Relaxed structures from a DFT study of Mn on C's site in C (Fd-3m)

They can include metastable forms, forms that only their symmetry keeps from distorting, and reference structures, such as a clean host or a free molecule. Many lattices were held, and may come from another functional.

A supercell with the defect (63 C and 1 Mn atoms, charge -1), relaxed in r2SCAN:
64
Lattice="0 0 7.1222 0 -7.1222 0 7.1222 0 0" pbc="T T T"
Mn 0.445 -6.677 0.445
C 4.006 -6.677 0.445
C 2.251 -4.871 0.43
C 0.445 -3.116 0.445
C 4.006 -3.116 0.445
C 5.761 -1.361 0.43
C 5.761 -4.871 0.46
C 2.251 -1.361 0.46
C 3.118 -5.788 1.334
C 1.334 -4.004 1.334
C 4.879 -3.989 1.331
C 3.133 -2.243 1.331
C 6.679 -2.227 1.334
C 4.895 -0.443 1.334
C 6.563 -5.673 1.449
C 1.449 -0.559 1.449
C 4.002 -4.896 2.226
C 2.226 -3.12 2.226
C 5.787 -3.112 2.226
C 4.01 -1.335 2.226
C 2.251 -6.692 2.251
C 5.761 -6.662 2.251
C 0.43 -4.871 2.251
C 0.46 -1.361 2.251
C 1.334 -5.788 3.118
C 4.879 -5.792 3.133
C 3.114 -4.008 3.114
C 6.682 -3.989 3.133
C 1.33 -2.243 3.133
C 4.899 -2.223 3.114
C 3.133 -0.44 3.133
C 6.679 -0.443 3.118
C 0.445 -6.677 4.006
C 4.006 -6.677 4.006
C 2.226 -4.896 4.002
C 5.787 -4.896 4.011
C 0.445 -3.116 4.006
C 4.006 -3.116 4.006
C 2.226 -1.335 4.011
C 5.787 -1.335 4.002
C 3.133 -5.792 4.88
C 6.679 -5.788 4.895
C 1.33 -3.989 4.88
C 4.899 -4.008 4.899
C 3.114 -2.223 4.899
C 6.682 -2.243 4.88
C 1.334 -0.443 4.895
C 4.879 -0.44 4.88
C 2.251 -6.662 5.762
C 5.761 -6.692 5.762
C 0.46 -4.871 5.762
C 4.01 -4.896 5.787
C 2.226 -3.112 5.787
C 5.787 -3.12 5.787
C 0.43 -1.361 5.762
C 4.002 -1.335 5.787
C 1.449 -5.673 6.564
C 6.563 -0.559 6.564
C 4.895 -5.788 6.679
C 3.133 -3.989 6.682
C 6.679 -4.004 6.679
C 1.334 -2.227 6.679
C 4.879 -2.243 6.682
C 3.118 -0.443 6.679

A supercell with the defect (215 C and 1 Mn atoms, charge -1), relaxed in r2SCAN:
216
Lattice="0 0 10.6834 0 -10.6834 0 10.6834 0 0" pbc="T T T"
Mn 0.444 -10.237 0.446
C 4.008 -10.238 0.445
C 7.566 -10.238 0.445
C 5.787 -8.456 0.445
C 2.256 -8.428 0.43
C 0.445 -6.676 0.445
C 4.02 -6.664 0.442
C 7.554 -6.664 0.448
C 2.227 -4.897 0.445
C 5.787 -4.897 0.445
C 9.347 -4.897 0.445
C 0.445 -3.117 0.445
C 4.02 -3.129 0.448
C 7.554 -3.129 0.442
C 9.319 -1.365 0.43
C 5.787 -1.337 0.445
C 9.317 -8.427 0.461
C 2.256 -1.366 0.46
C 3.121 -9.349 1.334
C 6.675 -9.347 1.337
C 1.334 -7.562 1.335
C 4.899 -7.564 1.336
C 8.432 -7.542 1.334
C 3.119 -5.784 1.336
C 6.671 -5.781 1.335
C 10.237 -5.785 1.337
C 1.337 -4.008 1.337
C 4.902 -4.012 1.335
C 8.454 -4.009 1.336
C 3.141 -2.251 1.334
C 6.675 -2.229 1.336
C 10.239 -2.231 1.334
C 4.898 -0.446 1.337
C 8.453 -0.444 1.335
C 10.12 -9.23 1.454
C 1.453 -0.562 1.452
C 5.787 -10.238 2.227
C 4.008 -8.459 2.225
C 7.558 -8.453 2.231
C 2.225 -6.676 2.225
C 5.785 -6.675 2.227
C 9.343 -6.667 2.231
C 0.445 -4.897 2.227
C 4.009 -4.898 2.227
C 7.565 -4.895 2.227
C 2.231 -3.126 2.23
C 5.788 -3.118 2.227
C 9.349 -3.117 2.225
C 4.016 -1.341 2.23
C 7.566 -1.335 2.225
C 2.256 -10.253 2.255
C 9.317 -10.222 2.256
C 0.429 -8.427 2.256
C 0.46 -1.365 2.255
C 1.334 -9.349 3.121
C 4.899 -9.347 3.119
C 8.432 -9.349 3.142
C 3.115 -7.568 3.115
C 6.673 -7.565 3.119
C 10.24 -7.542 3.142
C 1.336 -5.784 3.119
C 4.896 -5.787 3.117
C 8.455 -5.782 3.119
C 3.119 -4.01 3.119
C 6.678 -4.006 3.117
C 10.238 -4.009 3.119
C 1.334 -2.251 3.141
C 4.901 -2.228 3.119
C 8.459 -2.224 3.115
C 3.141 -0.443 3.141
C 6.675 -0.445 3.119
C 10.239 -0.444 3.121
C 0.445 -10.238 4.007
C 4.02 -10.241 4.019
C 7.554 -10.235 4.02
C 2.225 -8.458 4.008
C 5.785 -8.456 4.008
C 9.343 -8.453 4.016
C 0.442 -6.664 4.02
C 4.006 -6.678 4.006
C 7.566 -6.676 4.008
C 2.227 -4.898 4.008
C 5.787 -4.897 4.007
C 9.347 -4.895 4.008
C 0.448 -3.129 4.019
C 4.008 -3.117 4.008
C 7.568 -3.116 4.006
C 2.231 -1.34 4.016
C 5.788 -1.337 4.008
C 9.349 -1.335 4.008
C 3.119 -9.347 4.899
C 6.671 -9.348 4.903
C 10.237 -9.347 4.899
C 1.336 -7.564 4.899
C 4.896 -7.567 4.896
C 8.455 -7.565 4.901
C 3.117 -5.787 4.896
C 6.676 -5.786 4.897
C 10.238 -5.781 4.903
C 1.335 -4.012 4.903
C 4.897 -4.007 4.897
C 8.457 -4.006 4.896
C 3.118 -2.228 4.901
C 6.678 -2.226 4.896
C 10.238 -2.229 4.899
C 1.337 -0.446 4.898
C 4.902 -0.445 4.903
C 8.454 -0.445 4.899
C 2.227 -10.238 5.787
C 5.787 -10.238 5.787
C 9.347 -10.238 5.787
C 0.445 -8.456 5.787
C 4.009 -8.456 5.785
C 7.565 -8.456 5.788
C 2.227 -6.675 5.785
C 5.787 -6.677 5.787
C 9.347 -6.675 5.788
C 0.445 -4.897 5.787
C 4.007 -4.897 5.787
C 7.567 -4.897 5.787
C 2.227 -3.118 5.788
C 5.787 -3.117 5.787
C 9.347 -3.118 5.785
C 0.445 -1.337 5.787
C 4.009 -1.337 5.788
C 7.565 -1.337 5.785
C 1.337 -9.347 6.675
C 4.902 -9.348 6.671
C 8.454 -9.347 6.675
C 3.119 -7.565 6.673
C 6.678 -7.567 6.678
C 10.238 -7.564 6.675
C 1.335 -5.781 6.671
C 4.897 -5.786 6.677
C 8.457 -5.787 6.678
C 3.117 -4.006 6.678
C 6.676 -4.007 6.677
C 10.238 -4.012 6.671
C 1.336 -2.229 6.675
C 4.896 -2.226 6.678
C 8.455 -2.228 6.673
C 3.119 -0.445 6.675
C 6.671 -0.445 6.671
C 10.237 -0.446 6.675
C 0.445 -10.238 7.566
C 4.02 -10.236 7.554
C 7.554 -10.241 7.554
C 2.231 -8.453 7.558
C 5.788 -8.456 7.565
C 9.349 -8.459 7.566
C 0.448 -6.664 7.554
C 4.008 -6.676 7.566
C 7.568 -6.678 7.568
C 2.227 -4.895 7.565
C 5.787 -4.897 7.567
C 9.347 -4.898 7.565
C 0.443 -3.129 7.554
C 4.006 -3.116 7.568
C 7.566 -3.118 7.566
C 2.225 -1.335 7.566
C 5.786 -1.337 7.565
C 9.343 -1.341 7.558
C 3.141 -9.35 8.432
C 1.334 -7.542 8.432
C 10.24 -2.251 8.432
C 8.432 -0.443 8.432
C 6.675 -9.347 8.455
C 10.239 -9.349 8.453
C 4.901 -7.565 8.455
C 8.459 -7.568 8.459
C 3.118 -5.783 8.455
C 6.678 -5.787 8.457
C 10.238 -5.784 8.455
C 1.336 -4.009 8.455
C 4.896 -4.006 8.457
C 8.455 -4.01 8.455
C 3.115 -2.225 8.459
C 6.673 -2.228 8.455
C 1.334 -0.444 8.452
C 4.899 -0.445 8.455
C 9.319 -10.253 9.318
C 2.256 -10.223 9.317
C 5.787 -10.238 9.346
C 4.016 -8.453 9.343
C 7.566 -8.458 9.349
C 0.46 -8.428 9.318
C 2.231 -6.668 9.343
C 5.788 -6.675 9.346
C 9.349 -6.676 9.349
C 0.445 -4.897 9.346
C 4.009 -4.895 9.346
C 7.565 -4.898 9.346
C 2.225 -3.118 9.348
C 5.786 -3.118 9.346
C 9.343 -3.126 9.343
C 0.43 -1.366 9.317
C 4.008 -1.335 9.348
C 7.558 -1.34 9.343
C 1.453 -9.232 10.121
C 10.122 -0.563 10.121
C 4.898 -9.347 10.237
C 8.453 -9.349 10.24
C 6.675 -7.564 10.238
C 10.239 -7.562 10.24
C 3.141 -7.542 10.24
C 1.337 -5.785 10.237
C 4.902 -5.781 10.238
C 8.454 -5.784 10.238
C 3.119 -4.009 10.238
C 6.671 -4.012 10.238
C 10.237 -4.008 10.237
C 8.432 -2.251 10.24
C 1.334 -2.231 10.239
C 4.899 -2.229 10.238
C 3.121 -0.444 10.239
C 6.675 -0.446 10.237

A supercell with the defect (63 C and 1 Mn atoms, charge -1), relaxed in HSE06 with r2SCAN's correction to the forces for the k-mesh:
64
Lattice="0 0 7.0868 0 -7.0868 0 7.0868 0 0" pbc="T T T"
Mn 0.447 -6.647 0.439
C 3.987 -6.645 0.442
C 2.242 -4.846 0.428
C 0.444 -3.101 0.442
C 3.987 -3.101 0.442
C 5.732 -1.356 0.428
C 5.733 -4.847 0.457
C 2.242 -1.356 0.457
C 3.101 -5.759 1.328
C 1.326 -3.984 1.328
C 4.854 -3.968 1.325
C 3.117 -2.231 1.325
C 6.644 -2.215 1.328
C 4.87 -0.44 1.328
C 6.527 -5.642 1.445
C 1.446 -0.56 1.448
C 2.242 -6.659 2.241
C 5.733 -6.63 2.24
C 3.983 -4.873 2.214
C 0.429 -4.847 2.24
C 2.216 -3.105 2.214
C 5.758 -3.097 2.214
C 0.458 -1.356 2.241
C 3.991 -1.33 2.214
C 1.326 -5.759 3.103
C 4.854 -5.762 3.119
C 3.098 -3.988 3.099
C 6.648 -3.968 3.119
C 1.324 -2.231 3.119
C 4.873 -2.212 3.099
C 3.117 -0.438 3.119
C 6.645 -0.44 3.103
C 0.444 -6.645 3.986
C 3.987 -6.644 3.985
C 2.216 -4.873 3.982
C 5.758 -4.873 3.989
C 0.443 -3.101 3.985
C 3.987 -3.101 3.986
C 2.216 -1.33 3.99
C 5.758 -1.33 3.982
C 3.117 -5.762 4.855
C 6.644 -5.759 4.872
C 1.324 -3.968 4.855
C 4.873 -3.988 4.875
C 3.097 -2.212 4.875
C 6.648 -2.231 4.855
C 1.326 -0.44 4.872
C 4.854 -0.438 4.855
C 5.732 -6.659 5.731
C 2.242 -6.63 5.731
C 0.458 -4.846 5.731
C 0.429 -1.356 5.731
C 3.991 -4.873 5.757
C 2.216 -3.097 5.757
C 5.758 -3.105 5.757
C 3.983 -1.33 5.757
C 1.446 -5.639 6.527
C 6.524 -0.56 6.527
C 4.87 -5.759 6.646
C 3.117 -3.968 6.649
C 6.645 -3.984 6.646
C 1.326 -2.215 6.646
C 4.854 -2.231 6.649
C 3.101 -0.44 6.646

A supercell with the defect (63 C and 1 Mn atoms, charge -1), relaxed in PBEsol with r2SCAN's correction to the forces for the k-mesh:
64
Lattice="0 0 7.1099 0 -7.1099 0 7.1099 0 0" pbc="T T T"
Mn 0.443 -6.664 0.446
C 4 -6.667 0.443
C 2.248 -4.864 0.432
C 0.445 -3.112 0.443
C 4 -3.111 0.444
C 5.753 -1.359 0.432
C 5.752 -4.863 0.455
C 2.248 -1.359 0.456
C 3.112 -5.777 1.333
C 1.331 -3.997 1.332
C 4.87 -3.981 1.33
C 3.127 -2.238 1.33
C 6.666 -2.223 1.333
C 4.886 -0.442 1.332
C 6.55 -5.661 1.449
C 1.446 -0.557 1.447
C 2.248 -6.678 2.246
C 5.752 -6.655 2.247
C 0.433 -4.863 2.247
C 3.997 -4.889 2.221
C 2.223 -3.115 2.221
C 5.778 -3.108 2.221
C 0.457 -1.359 2.246
C 4.004 -1.334 2.221
C 1.331 -5.778 3.113
C 4.87 -5.78 3.129
C 3.108 -4.001 3.109
C 6.669 -3.981 3.129
C 1.328 -2.238 3.128
C 4.889 -2.219 3.109
C 3.127 -0.44 3.128
C 6.666 -0.442 3.113
C 0.445 -6.667 3.998
C 4 -6.666 3.999
C 2.223 -4.889 3.995
C 5.778 -4.889 4.002
C 0.445 -3.111 3.999
C 4 -3.112 3.998
C 2.223 -1.334 4.002
C 5.778 -1.334 3.995
C 3.127 -5.78 4.872
C 6.666 -5.777 4.887
C 1.328 -3.982 4.872
C 4.889 -4.001 4.891
C 3.108 -2.219 4.891
C 6.669 -2.238 4.872
C 1.331 -0.442 4.887
C 4.87 -0.44 4.872
C 2.248 -6.654 5.751
C 5.753 -6.678 5.75
C 0.457 -4.864 5.75
C 4.004 -4.889 5.776
C 2.223 -3.108 5.776
C 5.778 -3.115 5.776
C 0.433 -1.359 5.751
C 3.997 -1.334 5.776
C 1.446 -5.663 6.553
C 6.552 -0.557 6.553
C 4.886 -5.778 6.668
C 3.127 -3.982 6.67
C 6.666 -3.997 6.668
C 1.331 -2.223 6.668
C 4.87 -2.238 6.67
C 3.112 -0.442 6.668
